Crystal record: In3GaNAs3 (Cm)

This crystal was built from Ga4NAs3 (Cm; itself made from GaAs by substitution) by replacing 75% of the Ga by In in an ordered pattern.

How was it computed?
We optimised the atoms and lattice with plane-wave r2SCAN, keeping the symmetry. For comparison we relaxed it with the hybrid HSE06, PBEsol and the machine-learned potential PET-OMAD-S.

Computing times, on virtual CPUs of a shared AMD EPYC server
Method | k-points | One run
r2SCAN | 11×11×6 | 2.9 min on 2 CPUs
PBEsol | 11×11×6 | 3.9 min on 1 CPU
HSE06 | 10×10×6 | 1.8 min on 16 CPUs
HISS | 10×10×6 | 1.8 min on 16 CPUs
PET-OMAD-S | n/a | under 1 s on 1 CPU
One run is the wall time to compute the 8-atom cell from scratch, at fixed geometry with those k-points, plus any analysis of its bands, orbitals and charges, which differs between methods.

A machine-learned potential finds that this structure, once disturbed, distorts and gains at least 38 meV per atom. HSE06 tends to make a metal's bands too wide and its moments too large, so a GGA is often nearer to measurement. The density of states is a broadened average over interpolated bands, and can be 20% or more from the value at the Fermi level itself.

Where are the atoms?
The crystal is monoclinic, Cm (No. 8), with a = 13.513 Å, b = 4.020 Å, c = 7.021 Å, β = 101.0°. Its sites are N 2a (0.8042, 0, 0.922); In 2a (0.9679, 0, 0.983), 2a (0.5107, 0, 0.505), 2a (0.7557, 0, 0.209); Ga 2a (0.2620, 0, 0.789); As 2a (0.3135, 0, 0.456), 2a (0.0787, 0, 0.716), 2a (0.5574, 0, 0.171).

What does the calculation predict?
Method | Formation energy (eV/atom) | Volume per atom (Å³) | Density of states within 0.4 eV of E_F (states/eV per atom)
r2SCAN | −0.142 | 23.39 | 0.11
HSE06 | −0.080 | 23.36 | 0.07
PBEsol | −0.008 | 23.12 | 0.15
PET-OMAD-S | −0.021 | 23.20 | n/a

It has no band gap in r2SCAN. It has none in HSE06 either.

What is known of its stability?
At 0 K, r2SCAN finds it unstable, with imaginary vibration at the zone centre (down to 110i cm⁻¹).